TiGaSb (Fdd2)

The starting structure is that of TiSi2 (Fddd), with Si replaced by equal parts of Ga and Sb in one ordered arrangement.

Method
PBEsol: plane-wave DFT (VASP), gave the structure
MACE-MPA-0: machine-learned potential, relaxed for itself

Computing times, on virtual CPUs of a shared server
Method | k-points | One run
PBEsol (VASP) | 9×9×9 | 3.5 min on 2 CPUs
MACE-MPA-0 | n/a | under 1 s on 1 CPU
One run is the wall time to compute the 6-atom cell from scratch, at fixed geometry with those k-points, plus any analysis of its bands, orbitals and charges, which differs between methods.

The density of states is a broadened average over interpolated bands, and can be 20% or more from the value at the Fermi level itself. The k-mesh alone can make changes of about 3% in the density of states, so its trend here is hardly resolved.

Properties
Property | Method and value
Formation energy (eV/atom) | PBEsol gives −0.413, MACE-MPA-0 gives −0.338
Volume per atom (Å³) | PBEsol gives 17.97, MACE-MPA-0 gives 18.05
Bulk modulus (GPa) | MACE-MPA-0 gives 88
Density of states at E_F (states/eV per atom) | PBEsol gives 0.39

It has no band gap in PBEsol, and the states at the Fermi level are mainly Ti d.

Stability
At 0 K, MACE-MPA-0 finds no imaginary vibration in a supercell of 48 atoms.

Structure
data_TiGaSb
_symmetry_space_group_name_H-M 'Fdd2'
_symmetry_Int_Tables_number 43
_cell_length_a 5.26
_cell_length_b 9.202
_cell_length_c 8.909
_cell_angle_alpha 90
_cell_angle_beta 90
_cell_angle_gamma 90
loop_
_atom_site_label
_atom_site_fract_x
_atom_site_fract_y
_atom_site_fract_z
Ti1 0 0 0.7448
Ga1 0 0 0.4258
Sb1 0 0 0.0794